Trigonal CuAgSb2O6 from first principles

CuAgSb2O6 was built from AgTaO3 (R3c) by replacing Ta by Sb, then replacing 50% of the Ag by Cu in an ordered pattern.

Structure relaxed by r2SCAN in the program VASP. Relaxed separately: PBEsol (Quantum ESPRESSO) and the machine-learned potential MACE-MPA-0.

Computing times, on virtual CPUs of a shared server
Method | k-points | One run
r2SCAN (VASP) | 8×8×8 | not given
r2SCAN (GPAW) | 8×8×8 | 11 min on 8 CPUs
PBEsol (Quantum ESPRESSO) | 8×8×8 | not given
SCAN (VASP) | 8×8×8 | not given
HSE06 (VASP) | 4×4×4 | not given
MACE-MPA-0 | n/a | under 1 s on 1 CPU
One run is the wall time to compute the 10-atom cell from scratch, at fixed geometry with those k-points, plus any analysis of its bands, orbitals and charges, which differs between methods.

Property | Method and value
Formation energy (eV/atom) | r2SCAN gives −1.136, PBEsol gives −0.952, MACE-MPA-0 gives −1.066
Volume per atom (Å³) | r2SCAN gives 11.55, PBEsol gives 11.69, MACE-MPA-0 gives 12.16

It has no band gap in r2SCAN.

At 0 K, MACE-MPA-0 finds it unstable against strain. Its r2SCAN energy of mixing from AgSbO3 and CuSbO3 in the R-3c structure is +19 meV/atom.

data_CuAgSb2O6
_symmetry_space_group_name_H-M 'R32'
_symmetry_Int_Tables_number 155
_cell_length_a 5.408
_cell_length_b 5.408
_cell_length_c 13.681
_cell_angle_alpha 90
_cell_angle_beta 90
_cell_angle_gamma 120
loop_
_atom_site_label
_atom_site_fract_x
_atom_site_fract_y
_atom_site_fract_z
O1 0 0.6203 0
O2 0 0.4141 0.5
Cu1 0 0 0
Ag1 0 0 0.5
Sb1 0 0 0.2504

Cu has 3 O at 2.05 Å; Ag has 3 O at 2.24 Å; Sb has 6 O at 1.99 to 2.04 Å.